Relaxed structures: PdTe

The outermost plane of Pd on both faces of a (11-20) film of PdTe was replaced by Fe, Ni or Pt. The film has 20 atoms in its cell. They relaxed, at the in-plane lattice that an earlier step gave it.

A (11-20) film of PdTe, about 10 Å thick, relaxed in PBEsol:
20
Lattice="5.6119 0 0 0 7.2022 0 0 0 21.3141" pbc="T T F"
Te 1.403 1.365 6.528
Te 4.209 5.837 6.528
Pd 0 3.601 6.786
Pd 2.806 3.601 6.786
Pd 0 0 8.517
Pd 2.806 0 8.517
Te 4.209 2.314 8.63
Te 1.403 4.888 8.63
Te 1.403 1.213 10.657
Pd 0 3.601 10.657
Pd 2.806 3.601 10.657
Te 4.209 5.989 10.657
Te 4.209 2.314 12.684
Te 1.403 4.888 12.684
Pd 0 0 12.797
Pd 2.806 0 12.797
Pd 0 3.601 14.528
Pd 2.806 3.601 14.528
Te 1.403 1.365 14.786
Te 4.209 5.837 14.786

A (11-20) film of PdTe, about 10 Å thick, with Fe for the outermost Pd, spin-polarized, relaxed in PBEsol:
20
Lattice="5.6119 0 0 0 7.2022 0 0 0 21.2583" pbc="T T F"
Te 1.403 1.577 6.497
Te 4.209 5.626 6.497
Fe 0 3.601 7.058
Fe 2.806 3.601 7.058
Pd 0 0 8.444
Pd 2.806 0 8.444
Te 4.209 2.304 8.624
Te 1.403 4.898 8.624
Te 1.403 1.181 10.629
Pd 0 3.601 10.629
Pd 2.806 3.601 10.629
Te 4.209 6.021 10.629
Te 4.209 2.304 12.635
Te 1.403 4.898 12.635
Pd 0 0 12.814
Pd 2.806 0 12.814
Fe 0 3.601 14.201
Fe 2.806 3.601 14.201
Te 1.403 1.577 14.761
Te 4.209 5.626 14.761

A (11-20) film of PdTe, about 10 Å thick, with Ni for the outermost Pd, relaxed in PBEsol:
20
Lattice="5.6119 0 0 0 7.2022 0 0 0 21.2583" pbc="T T F"
Te 1.403 1.578 6.583
Te 4.209 5.625 6.583
Ni 0 3.601 7.041
Ni 2.806 3.601 7.041
Pd 0 0 8.447
Pd 2.806 0 8.447
Te 4.209 2.31 8.609
Te 1.403 4.892 8.609
Te 1.403 1.202 10.629
Pd 0 3.601 10.629
Pd 2.806 3.601 10.629
Te 4.209 6 10.629
Te 4.209 2.31 12.649
Te 1.403 4.892 12.649
Pd 0 0 12.811
Pd 2.806 0 12.811
Ni 0 3.601 14.217
Ni 2.806 3.601 14.217
Te 1.403 1.578 14.675
Te 4.209 5.625 14.675

A (11-20) film of PdTe, about 10 Å thick, with Pt for the outermost Pd, relaxed in PBEsol:
20
Lattice="5.6119 0 0 0 7.2022 0 0 0 21.2583" pbc="T T F"
Te 1.403 1.384 6.426
Te 4.209 5.818 6.426
Pt 0 3.601 6.748
Pt 2.806 3.601 6.748
Pd 0 0 8.431
Pd 2.806 0 8.431
Te 4.209 2.311 8.611
Te 1.403 4.892 8.611
Te 1.403 1.219 10.629
Pd 0 3.601 10.629
Pd 2.806 3.601 10.629
Te 4.209 5.983 10.629
Te 4.209 2.311 12.647
Te 1.403 4.892 12.647
Pd 0 0 12.828
Pd 2.806 0 12.828
Pt 0 3.601 14.51
Pt 2.806 3.601 14.51
Te 1.403 1.384 14.832
Te 4.209 5.818 14.832
